Relaxed structures: In2PAs

Films of In2PAs with (11-20) faces were cut to different thicknesses. Each has the bulk's composition, and bare surfaces. The in-plane lattice was held at the bulk's, and all atoms relaxed.

The (11-20) surface of In2PAs (P3m1), 4.3 Å film, relaxed in PBE (VASP):
8
Lattice="7.0448 0 0 0 7.4223 0 0 0 15.1425" pbc="T T F"
As 4.523 6.107 6.167
P 1.016 3.786 6.368
In 6.933 5.89 7.208
In 3.372 4.009 7.267
In 3.372 0.298 7.876
In 6.933 2.179 7.934
P 1.016 0.075 8.775
As 4.523 2.396 8.975
